Relaxed structures: TiN

In TiN, one Ti atom in 16 was replaced by Y or Re. All runs used one cell of 32 atoms, in which the atoms and the lattice relaxed.

TiN (Fm-3m), relaxed in OFR2 (VASP):
{"group": "Fm-3m", "cell": {"a": 4.223}, "sites": [["N", "4b", 0, 0, 0.5], ["Ti", "4a", 0, 0, 0]]}

Y substituting for Ti in TiN (Fm-3m), 1 in 16, relaxed in r2SCAN (VASP):
{"group": "Im-3m", "cell": {"a": 8.569}, "sites": [["N", "8c", 0.25, 0.25, 0.25], ["N", "12d", 0, 0.25, 0.5], ["N", "12e", 0, 0, 0.2622], ["Ti", "6b", 0, 0, 0.5], ["Ti", "24h", 0, 0.2545, 0.2545], ["Y", "2a", 0, 0, 0]]}

Y substituting for Ti in TiN (Fm-3m), 1 in 16, relaxed in PBEsol (VASP):
{"group": "Im-3m", "cell": {"a": 8.499}, "sites": [["N", "8c", 0.25, 0.25, 0.25], ["N", "12d", 0, 0.25, 0.5], ["N", "12e", 0, 0, 0.262], ["Ti", "6b", 0, 0, 0.5], ["Ti", "24h", 0, 0.2539, 0.2539], ["Y", "2a", 0, 0, 0]]}

Y substituting for Ti in TiN (Fm-3m), 1 in 16, relaxed in OFR2 (VASP):
{"group": "Im-3m", "cell": {"a": 8.533}, "sites": [["N", "8c", 0.25, 0.25, 0.25], ["N", "12d", 0, 0.25, 0.5], ["N", "12e", 0, 0, 0.262], ["Ti", "6b", 0, 0, 0.5], ["Ti", "24h", 0, 0.2542, 0.2542], ["Y", "2a", 0, 0, 0]]}

Re substituting for Ti in TiN (Fm-3m), 1 in 16, relaxed in r2SCAN (VASP):
{"group": "Im-3m", "cell": {"a": 8.486}, "sites": [["N", "8c", 0.25, 0.25, 0.25], ["N", "12d", 0, 0.25, 0.5], ["N", "12e", 0, 0, 0.255], ["Re", "2a", 0, 0, 0], ["Ti", "6b", 0, 0, 0.5], ["Ti", "24h", 0, 0.251, 0.251]]}

Re substituting for Ti in TiN (Fm-3m), 1 in 16, relaxed in PBEsol (VASP):
{"group": "Im-3m", "cell": {"a": 8.42}, "sites": [["N", "8c", 0.25, 0.25, 0.25], ["N", "12d", 0, 0.25, 0.5], ["N", "12e", 0, 0, 0.2541], ["Re", "2a", 0, 0, 0], ["Ti", "6b", 0, 0, 0.5], ["Ti", "24h", 0, 0.2513, 0.2513]]}

Re substituting for Ti in TiN (Fm-3m), 1 in 16, relaxed in OFR2 (VASP):
{"group": "Im-3m", "cell": {"a": 8.454}, "sites": [["N", "8c", 0.25, 0.25, 0.25], ["N", "12d", 0, 0.25, 0.5], ["N", "12e", 0, 0, 0.2551], ["Re", "2a", 0, 0, 0], ["Ti", "6b", 0, 0, 0.5], ["Ti", "24h", 0, 0.2512, 0.2512]]}
